Relaxed structures: InGaSSe

In InGaSSe, every In atom was replaced by Hg or Tl. Each began in the structure of InGaSSe, and the atoms and the lattice relaxed within its symmetry.

InGaSSe (P63mc), relaxed in r2SCAN+D3(BJ) (VASP):
{"group": "P6_3mc", "cell": {"a": 3.786, "c": 16.344}, "sites": [["Ga", "2b", "1/3", "2/3", 0.1638], ["In", "2b", "1/3", "2/3", 0.3236], ["S", "2b", "1/3", "2/3", 0.6038], ["Se", "2b", "1/3", "2/3", 0.9088]]}

InGaSSe (P63mc), relaxed in rev-vdW-DF2 (VASP):
{"group": "P6_3mc", "cell": {"a": 3.817, "c": 16.313}, "sites": [["Ga", "2b", "1/3", "2/3", 0.163], ["In", "2b", "1/3", "2/3", 0.3244], ["S", "2b", "1/3", "2/3", 0.6015], ["Se", "2b", "1/3", "2/3", 0.9111]]}

InGaSSe (P63mc), relaxed in BEEF-vdW (VASP):
{"group": "P6_3mc", "cell": {"a": 3.878, "c": 17.35}, "sites": [["Ga", "2b", "1/3", "2/3", 0.167], ["In", "2b", "1/3", "2/3", 0.3212], ["S", "2b", "1/3", "2/3", 0.6098], ["Se", "2b", "1/3", "2/3", 0.902]]}

HgGaSSe (P63mc), relaxed in rev-vdW-DF2 (VASP):
{"group": "P6_3mc", "cell": {"a": 3.526, "c": 17.738}, "sites": [["Ga", "2b", "1/3", "2/3", 0.1666], ["Hg", "2b", "1/3", "2/3", 0.3086], ["S", "2b", "1/3", "2/3", 0.6034], ["Se", "2b", "1/3", "2/3", 0.9214]]}

HgGaSSe (P63mc), relaxed in BEEF-vdW (VASP):
{"group": "P6_3mc", "cell": {"a": 3.599, "c": 18.815}, "sites": [["Ga", "2b", "1/3", "2/3", 0.1695], ["Hg", "2b", "1/3", "2/3", 0.3056], ["S", "2b", "1/3", "2/3", 0.6112], ["Se", "2b", "1/3", "2/3", 0.9137]]}

TlGaSSe (P63mc), relaxed in rev-vdW-DF2 (VASP):
{"group": "P6_3mc", "cell": {"a": 3.855, "c": 16.271}, "sites": [["Ga", "2b", "1/3", "2/3", 0.1603], ["S", "2b", "1/3", "2/3", 0.6012], ["Se", "2b", "1/3", "2/3", 0.9158], ["Tl", "2b", "1/3", "2/3", 0.3228]]}

TlGaSSe (P63mc), relaxed in BEEF-vdW (VASP):
{"group": "P6_3mc", "cell": {"a": 3.929, "c": 17.296}, "sites": [["Ga", "2b", "1/3", "2/3", 0.164], ["S", "2b", "1/3", "2/3", 0.6093], ["Se", "2b", "1/3", "2/3", 0.9067], ["Tl", "2b", "1/3", "2/3", 0.32]]}

HgGaSSe (P63mc), held on the lattice of InGaSSe, relaxed in r2SCAN+D3(BJ) (VASP):
{"group": "P6_3mc", "cell": {"a": 3.787, "c": 16.344}, "sites": [["Ga", "2b", "1/3", "2/3", 0.1635], ["Hg", "2b", "1/3", "2/3", 0.3174], ["S", "2b", "1/3", "2/3", 0.6035], ["Se", "2b", "1/3", "2/3", 0.9156]]}

HgGaSSe (P63mc), held on the lattice of InGaSSe, relaxed in rev-vdW-DF2 (VASP):
{"group": "P6_3mc", "cell": {"a": 3.817, "c": 16.318}, "sites": [["Ga", "2b", "1/3", "2/3", 0.1625], ["Hg", "2b", "1/3", "2/3", 0.3183], ["S", "2b", "1/3", "2/3", 0.6007], ["Se", "2b", "1/3", "2/3", 0.9184]]}

HgGaSSe (P63mc), held on the lattice of InGaSSe, relaxed in BEEF-vdW (VASP):
{"group": "P6_3mc", "cell": {"a": 3.878, "c": 17.351}, "sites": [["Ga", "2b", "1/3", "2/3", 0.1658], ["Hg", "2b", "1/3", "2/3", 0.3151], ["S", "2b", "1/3", "2/3", 0.6086], ["Se", "2b", "1/3", "2/3", 0.9105]]}
